Relaxed structures: Co6BSi2

One point defect at a time was put into Co6BSi2: Si vacancy; Co-on-Si antisite; B interstitial. The perfect cell has 27 atoms. Its lattice was held, and the atoms relaxed.

Co6BSi2 (P-62m), spin-polarized, relaxed in r2SCAN:
{"group": "P-62m", "cell": {"a": 6.233, "c": 2.672}, "sites": [["B", "1b", 0, 0, 0.5], ["Co", "3f", 0, 0.2464, 0], ["Co", "3g", 0, 0.6066, 0.5], ["Si", "2c", "1/3", "2/3", 0]]}

Co6BSi2 (P-62m), spin-polarized, relaxed in r2SCAN+rVV10:
{"group": "P-62m", "cell": {"a": 6.22, "c": 2.663}, "sites": [["B", "1b", 0, 0, 0.5], ["Co", "3f", 0, 0.2468, 0], ["Co", "3g", 0, 0.607, 0.5], ["Si", "2c", "1/3", "2/3", 0]]}

A neutral Si vacancy in Co6BSi2 (P-62m), 27-atom cell, spin-polarized, relaxed in r2SCAN:
{"group": "P-6", "cell": {"a": 6.233, "c": 8.016}, "sites": [["B", "1b", 0, 0, 0.5], ["B", "2g", 0, 0, 0.1675], ["Co", "3j", 0.0034, 0.7555, 0], ["Co", "3k", 0.0167, 0.405, 0.5], ["Co", "6l", 0.2465, 0.246, 0.3337], ["Co", "6l", 0.4069, 0.0222, 0.1603], ["Si", "1c", "1/3", "2/3", 0], ["Si", "2h", "1/3", "2/3", 0.3161], ["Si", "2i", "2/3", "1/3", 0.3447]]}

A neutral Si vacancy in Co6BSi2 (P-62m), 27-atom cell, spin-polarized, relaxed in PBEsol:
{"group": "P-6", "cell": {"a": 6.237, "c": 7.826}, "sites": [["B", "1b", 0, 0, 0.5], ["B", "2g", 0, 0, 0.1667], ["Co", "3j", 0.0035, 0.7569, 0], ["Co", "3k", 0.0027, 0.3917, 0.5], ["Co", "6l", 0.0038, 0.7562, 0.33], ["Co", "6l", 0.4059, 0.0174, 0.1607], ["Si", "1c", "1/3", "2/3", 0], ["Si", "2h", "1/3", "2/3", 0.3274], ["Si", "2i", "2/3", "1/3", 0.3372]]}

A neutral Si vacancy in Co6BSi2 (P-62m), 27-atom cell, spin-polarized, relaxed in r2SCAN+rVV10:
{"group": "P-6", "cell": {"a": 6.22, "c": 7.99}, "sites": [["B", "1b", 0, 0, 0.5], ["B", "2g", 0, 0, 0.1675], ["Co", "3j", 0.0035, 0.7552, 0], ["Co", "3k", 0.0167, 0.4047, 0.5], ["Co", "6l", 0.2466, 0.2464, 0.3336], ["Co", "6l", 0.4074, 0.0229, 0.1599], ["Si", "1c", "1/3", "2/3", 0], ["Si", "2h", "1/3", "2/3", 0.3159], ["Si", "2i", "2/3", "1/3", 0.3445]]}

A neutral Co-on-Si antisite in Co6BSi2 (P-62m), 27-atom cell, spin-polarized, relaxed in r2SCAN:
{"group": "P-6", "cell": {"a": 6.233, "c": 8.016}, "sites": [["B", "1b", 0, 0, 0.5], ["B", "2g", 0, 0, 0.1685], ["Co", "1e", "2/3", "1/3", 0], ["Co", "3j", 0.2474, 0.2414, 0], ["Co", "3k", 0.4099, 0.0226, 0.5], ["Co", "6l", 0.0006, 0.7546, 0.3362], ["Co", "6l", 0.0173, 0.3973, 0.1667], ["Si", "1c", "1/3", "2/3", 0], ["Si", "2h", "1/3", "2/3", 0.3464], ["Si", "2i", "2/3", "1/3", 0.3033]]}

A neutral Co-on-Si antisite in Co6BSi2 (P-62m), 27-atom cell, spin-polarized, relaxed in PBEsol:
{"group": "P-6", "cell": {"a": 6.237, "c": 7.826}, "sites": [["B", "1b", 0, 0, 0.5], ["B", "2g", 0, 0, 0.1682], ["Co", "1e", "2/3", "1/3", 0], ["Co", "3j", 0.2491, 0.2427, 0], ["Co", "3k", 0.3988, 0.01, 0.5], ["Co", "6l", 0.0004, 0.7533, 0.3346], ["Co", "6l", 0.009, 0.3898, 0.1645], ["Si", "1c", "1/3", "2/3", 0], ["Si", "2h", "1/3", "2/3", 0.3389], ["Si", "2i", "2/3", "1/3", 0.3154]]}

A neutral Co-on-Si antisite in Co6BSi2 (P-62m), 27-atom cell, spin-polarized, relaxed in r2SCAN+rVV10:
{"group": "P-6", "cell": {"a": 6.22, "c": 7.99}, "sites": [["B", "1b", 0, 0, 0.5], ["B", "2g", 0, 0, 0.1685], ["Co", "1e", "2/3", "1/3", 0], ["Co", "3j", 0.2481, 0.2418, 0], ["Co", "3k", 0.4094, 0.0222, 0.5], ["Co", "6l", 0.0007, 0.7542, 0.3361], ["Co", "6l", 0.0168, 0.3967, 0.1665], ["Si", "1c", "1/3", "2/3", 0], ["Si", "2h", "1/3", "2/3", 0.346], ["Si", "2i", "2/3", "1/3", 0.3037]]}

A neutral B interstitial in Co6BSi2 (P-62m), 27-atom cell, spin-polarized, relaxed in r2SCAN:
{"group": "Amm2", "cell": {"a": 8.016, "b": 10.795, "c": 6.233}, "sites": [["B", "2b", 0.5, 0, 0.0902], ["B", "2b", 0.5, 0, 0.818], ["B", "4c", 0.1595, 0, 0.9866], ["Co", "2a", 0, 0, 0.2437], ["Co", "2b", 0.5, 0, 0.5287], ["Co", "4c", 0.1659, 0, 0.6184], ["Co", "4c", 0.2952, 0, 0.2554], ["Co", "4d", 0, 0.1278, 0.8826], ["Co", "4e", 0.5, 0.1828, 0.215], ["Co", "8f", 0.1637, 0.2009, 0.2025], ["Co", "8f", 0.3322, 0.1232, 0.8868], ["Si", "4d", 0, 0.1619, 0.5032], ["Si", "8f", 0.3318, 0.172, 0.5099]]}

A neutral B interstitial in Co6BSi2 (P-62m), 27-atom cell, spin-polarized, relaxed in PBEsol:
{"group": "Amm2", "cell": {"a": 7.826, "b": 10.802, "c": 6.237}, "sites": [["B", "2a", 0, 0, 0.0746], ["B", "2a", 0, 0, 0.8016], ["B", "4c", 0.3417, 0, 0.9809], ["Co", "2a", 0, 0, 0.5118], ["Co", "2b", 0.5, 0, 0.2414], ["Co", "4c", 0.2032, 0, 0.2479], ["Co", "4c", 0.3324, 0, 0.6178], ["Co", "4d", 0, 0.1828, 0.2188], ["Co", "4e", 0.5, 0.1287, 0.8836], ["Co", "8f", 0.1672, 0.1236, 0.8887], ["Co", "8f", 0.3369, 0.1959, 0.2076], ["Si", "4e", 0.5, 0.1638, 0.5098], ["Si", "8f", 0.1704, 0.173, 0.5169]]}

A neutral B interstitial in Co6BSi2 (P-62m), 27-atom cell, spin-polarized, relaxed in r2SCAN+rVV10:
{"group": "Amm2", "cell": {"a": 7.99, "b": 10.774, "c": 6.22}, "sites": [["B", "2b", 0.5, 0, 0.0896], ["B", "2b", 0.5, 0, 0.8168], ["B", "4c", 0.1596, 0, 0.9859], ["Co", "2a", 0, 0, 0.2434], ["Co", "2b", 0.5, 0, 0.5274], ["Co", "4c", 0.1664, 0, 0.6191], ["Co", "4c", 0.295, 0, 0.2552], ["Co", "4d", 0, 0.1282, 0.8828], ["Co", "4e", 0.5, 0.1829, 0.2149], ["Co", "8f", 0.1635, 0.2008, 0.2026], ["Co", "8f", 0.3324, 0.1235, 0.8872], ["Si", "4d", 0, 0.1615, 0.5034], ["Si", "8f", 0.3318, 0.1718, 0.5102]]}
